Relaxed structures: LiAg2Ge

Films of LiAg2Ge with (110) faces were cut to different thicknesses. Each has the bulk's composition, and bare surfaces. The in-plane lattice was held at the bulk's, and all atoms relaxed.

The (110) surface of LiAg2Ge (Fm-3m), 4.5 Å film, relaxed in PBE (GPAW):
8
Lattice="4.5468 0 0 0 6.4301 0 0 0 15.2736" pbc="T T F"
Li 2.273 0 6.304
Ag 0 1.739 6.59
Ag 0 4.691 6.59
Ge 2.273 3.215 6.681
Ge 0 0 8.593
Ag 2.273 1.476 8.684
Ag 2.273 4.954 8.684
Li 0 3.215 8.97

The (110) surface of LiAg2Ge (Fm-3m), 6.8 Å film, relaxed in PBE (GPAW):
12
Lattice="4.5468 0 0 0 6.4301 0 0 0 17.5472" pbc="T T F"
Li 2.273 0 6.451
Ag 0 1.7 6.545
Ge 2.273 3.215 6.468
Ag 0 4.73 6.545
Ge 0 0 8.774
Ag 2.273 1.649 8.774
Li 0 3.215 8.774
Ag 2.273 4.781 8.774
Ag 0 1.7 11.002
Ag 0 4.73 11.002
Li 2.273 0 11.096
Ge 2.273 3.215 11.079

The (110) surface of LiAg2Ge (Fm-3m), 9.1 Å film, relaxed in PBE (GPAW):
16
Lattice="4.5468 0 0 0 6.4301 0 0 0 19.8208" pbc="T T F"
Li 2.273 0 6.414
Ge 2.273 3.215 6.373
Ag 0 1.735 6.665
Ag 0 4.695 6.665
Ge 0 0 8.739
Ag 2.273 1.691 8.681
Ag 2.273 4.739 8.681
Li 0 3.215 8.985
Li 2.273 0 10.836
Ag 0 1.524 11.14
Ge 2.273 3.215 11.082
Ag 0 4.906 11.14
Ag 2.273 1.48 13.156
Ag 2.273 4.95 13.156
Ge 0 0 13.448
Li 0 3.215 13.407

The (110) surface of LiAg2Ge (Fm-3m), 11.4 Å film, relaxed in PBE (GPAW):
20
Lattice="4.5468 0 0 0 6.4301 0 0 0 22.0943" pbc="T T F"
Li 2.273 0 6.437
Ge 2.273 3.215 6.423
Ag 0 1.743 6.606
Ag 0 4.687 6.606
Ge 0 0 8.705
Ag 2.273 1.65 8.733
Ag 2.273 4.78 8.733
Li 0 3.215 8.91
Li 2.273 0 11.047
Ag 0 1.553 11.047
Ge 2.273 3.215 11.047
Ag 0 4.877 11.047
Li 0 3.215 13.185
Ge 0 0 13.389
Ag 2.273 1.65 13.361
Ag 2.273 4.78 13.361
Ag 0 1.743 15.488
Ag 0 4.687 15.488
Li 2.273 0 15.657
Ge 2.273 3.215 15.671
